Relaxed structures: TiO2

Biaxial strain was applied to TiO2 in the (0001) plane. Positive strain is tensile. The atoms and the rest of the lattice relaxed, so that the only stress is the imposed one.

TiO2 (P3221), relaxed in LDA (SIESTA):
{"group": "P3_221", "cell": {"a": 5.24, "c": 5.747}, "sites": [["O", "6c", 0.0973, 0.6926, 0.5763], ["Ti", "3a", 0, 0.4439, "1/3"]]}

TiO2 (P3221), -1.5% biaxial strain in the (0001) plane, relaxed in PBEsol (VASP):
{"group": "P3_221", "cell": {"a": 5.627, "c": 6.388}, "sites": [["O", "6c", 0.2019, 0.7794, 0.5068], ["Ti", "3a", 0, 0.4951, "1/3"]]}

TiO2 (P3221), -0.75% biaxial strain in the (0001) plane, relaxed in PBEsol (VASP):
{"group": "P3_221", "cell": {"a": 5.67, "c": 6.336}, "sites": [["O", "6c", 0.2079, 0.7839, 0.5031], ["Ti", "3a", 0, 0.4978, "1/3"]]}

TiO2 (P3221), -0.75% biaxial strain in the (0001) plane, relaxed in LDA (SIESTA):
{"group": "P3_221", "cell": {"a": 5.207, "c": 5.752}, "sites": [["O", "6c", 0.0937, 0.6904, 0.5775], ["Ti", "3a", 0, 0.4426, "1/3"]]}

TiO2 (P3221), +0.75% biaxial strain in the (0001) plane, relaxed in PBEsol (VASP):
{"group": "P3_221", "cell": {"a": 5.755, "c": 6.211}, "sites": [["O", "6c", 0.2105, 0.784, 0.5021], ["Ti", "3a", 0, 0.4985, "1/3"]]}

TiO2 (P3221), +0.75% biaxial strain in the (0001) plane, relaxed in LDA (SIESTA):
{"group": "P3_221", "cell": {"a": 5.285, "c": 5.723}, "sites": [["O", "6c", 0.1019, 0.6952, 0.5751], ["Ti", "3a", 0, 0.4451, "1/3"]]}

TiO2 (P3221), +1.5% biaxial strain in the (0001) plane, relaxed in PBEsol (VASP):
{"group": "P3_221", "cell": {"a": 5.798, "c": 6.148}, "sites": [["O", "6c", 0.212, 0.7843, 0.5014], ["Ti", "3a", 0, 0.499, "1/3"]]}

TiO2 (P3221), +1.5% biaxial strain in the (0001) plane, relaxed in LDA (SIESTA):
{"group": "P3_221", "cell": {"a": 5.325, "c": 5.708}, "sites": [["O", "6c", 0.1059, 0.4082, 0.0928], ["Ti", "3a", 0, 0.5537, "1/3"]]}

TiO2 (P3221), +1.5% biaxial strain in the (0001) plane, other dimensions held, relaxed in PBEsol (VASP):
{"group": "P3_221", "cell": {"a": 5.798, "c": 6.274}, "sites": [["O", "6c", 0.2155, 0.7842, 0.5001], ["Ti", "3a", 0, 0.4999, "1/3"]]}
